Relaxed structures: Mg2CdWTe6

The crystal structure of Mg2CdWTe6 was changed from Imm2 to Fm-3m, I4/m or Pmm2. The composition was held, and the atoms and the lattice relaxed within each structure's symmetry.

Mg2CdWTe6 (Imm2), unstable to distortion according to a learned potential, relaxed in PBEsol:
{"group": "Imm2", "cell": {"a": 8.485, "b": 8.734, "c": 9.839}, "sites": [["Cd", "2b", 0, 0.5, 0.8444], ["Mg", "4d", 0, 0.2681, 0.3697], ["Te", "4c", 0.189, 0, 0.3009], ["Te", "4c", 0.2428, 0.5, 0.3958], ["Te", "4d", 0, 0.2959, 0.0843], ["W", "2a", 0, 0, 0.0443]]}
